Relaxed structures: Mo3C2

In Mo3C2, every Mo atom was replaced by Zr or Hf. Each began in the structure of Mo3C2, and the atoms and the lattice relaxed within its symmetry.

Hf3C2 (P63/mmc), unstable to distortion according to a learned potential, relaxed in r2SCAN (VASP):
{"group": "P6_3/mmc", "cell": {"a": 3.266, "c": 16.312}, "sites": [["C", "4f", "1/3", "2/3", 0.085], ["Hf", "2a", 0, 0, 0], ["Hf", "4f", "1/3", "2/3", 0.6556]]}

Hf3C2 (P63/mmc), unstable to distortion according to a learned potential, relaxed in PBEsol (GPAW):
{"group": "P6_3/mmc", "cell": {"a": 3.258, "c": 16.251}, "sites": [["C", "4f", "1/3", "2/3", 0.0848], ["Hf", "2a", 0, 0, 0], ["Hf", "4f", "1/3", "2/3", 0.656]]}
